Relaxed structures: InAlPSb

In InAlPSb, every Sb atom was replaced by As or Bi. Each began in the structure of InAlPSb, and the atoms and the lattice relaxed within its symmetry.

InAlPBi (R3m), relaxed in PBEsol (VASP):
{"group": "R3m", "cell": {"a": 4.322, "c": 21.087}, "sites": [["Al", "3a", 0, 0, 0.9908], ["Bi", "3a", 0, 0, 0.3717], ["In", "3a", 0, 0, 0.5087], ["P", "3a", 0, 0, 0.8788]]}

InAlPBi (R3m), held on the lattice of InAlPSb, relaxed in PBEsol (VASP):
{"group": "R3m", "cell": {"a": 4.262, "c": 20.753}, "sites": [["Al", "3a", 0, 0, 0.9909], ["Bi", "3a", 0, 0, 0.3719], ["In", "3a", 0, 0, 0.5088], ["P", "3a", 0, 0, 0.8784]]}
